Relaxed structures: Sn2GeSi

The amount of Ga in Sn2GeSi was varied, by putting it in place of one Si atom (next to 1 Si and 3 Sn) in cells of 32 and 16 atoms. In each cell the atoms and the lattice relaxed.

Ga substituting for Si (next to 1 Si and 3 Sn) in Sn2GeSi (P3m1), 12.5% Ga, relaxed in PBEsol (VASP):
{"group": "P3m1", "cell": {"a": 8.493, "c": 14.208}, "sites": [["Ga", "1a", 0, 0, 0.6701], ["Ge", "1c", "2/3", "1/3", 0.4218], ["Ge", "1c", "2/3", "1/3", 0.8832], ["Ge", "3d", 0.1664, 0.3327, 0.8858], ["Ge", "3d", 0.1677, 0.3355, 0.4211], ["Si", "1a", 0, 0, 0.8383], ["Si", "3d", 0.0011, 0.5005, 0.8343], ["Si", "3d", 0.0038, 0.5019, 0.6663], ["Sn", "1b", "1/3", "2/3", 0.1582], ["Sn", "1b", "1/3", "2/3", 0.3546], ["Sn", "1c", "2/3", "1/3", 0.0694], ["Sn", "1c", "2/3", "1/3", 0.6083], ["Sn", "3d", 0.1652, 0.3304, 0.6063], ["Sn", "3d", 0.1674, 0.3348, 0.0711], ["Sn", "3d", 0.3329, 0.1665, 0.3563], ["Sn", "3d", 0.3339, 0.1669, 0.1574]]}

Ga substituting for Si (next to 1 Si and 3 Sn) in Sn2GeSi (P3m1), 25% Ga, relaxed in PBEsol (VASP):
16
Lattice="4.2359 0 0 -2.1179 3.6684 0 0 0 28.65" pbc="T T T"
Sn 0 0 0.953
Sn 0 2.446 2.209
Sn 0 2.446 5.036
Ge 0 0 5.979
Sn 0 0 8.602
Ga 2.118 1.223 9.611
Si 2.118 1.223 12.034
Ge 0 0 12.74
Sn 0 0 15.386
Sn 0 2.446 16.643
Sn 0 2.446 19.459
Ge 0 0 20.387
Sn 0 0 23.023
Si 2.118 1.223 23.898
Si 2.118 1.223 26.273
Ge 0 0 26.969
